InB5N6 (Cm)

This crystal was modelled from AlB5N6 (Cm; itself made from BN by substitution) by replacing Al by In.

How was it computed?
We optimised the atoms and lattice with plane-wave rev-vdW-DF2 in VASP, keeping the symmetry. We then ran LAK (VASP) on the result.

Computing times, on virtual CPUs of a shared server
Method | k-points | One run
rev-vdW-DF2 (VASP) | 6×6×4 | 2.9 min on 1 CPU
LAK (VASP) | 6×6×4 | 9.8 min on 1 CPU
One run is the wall time to compute the 12-atom cell from scratch, at fixed geometry with those k-points, plus any analysis of its bands, orbitals and charges, which differs between methods.

An atom moved by 0.8 Å as the cell relaxed, so its bonds may not be those that it was built with.

Where are the atoms?
data_InB5N6
_symmetry_space_group_name_H-M 'Cm'
_symmetry_Int_Tables_number 8
_cell_length_a 4.533
_cell_length_b 7.678
_cell_length_c 6.485
_cell_angle_alpha 90
_cell_angle_beta 109.52
_cell_angle_gamma 90
loop_
_atom_site_label
_atom_site_fract_x
_atom_site_fract_y
_atom_site_fract_z
B1 0.0773 0 0.0929
B2 0.4255 0.1686 0.4374
B3 0.0482 0.3297 0.0122
N1 0.3659 0 0.9819
N2 0.2539 0.3019 0.4957
N3 0.3787 0.3305 0.0236
N4 0.2716 0 0.3473
In1 0.0672 0 0.632

In has 4 N at 2.07 to 2.33 Å.

What does the calculation predict?
Band gap (eV): rev-vdW-DF2 gives 2.31, LAK gives 3.05
Formation energy (eV/atom): rev-vdW-DF2 gives −0.887
Volume per atom (Å³): rev-vdW-DF2 gives 8.86
Harmonic-mean electron mass (m_e): rev-vdW-DF2 gives 0.640, LAK gives 0.615

In rev-vdW-DF2 the gap is indirect; the valence edge is mainly N p; the conduction edge is mainly In s, N p and N s. The tight-binding model GFN1-xTB has no result, as it relaxes the parent to another structure.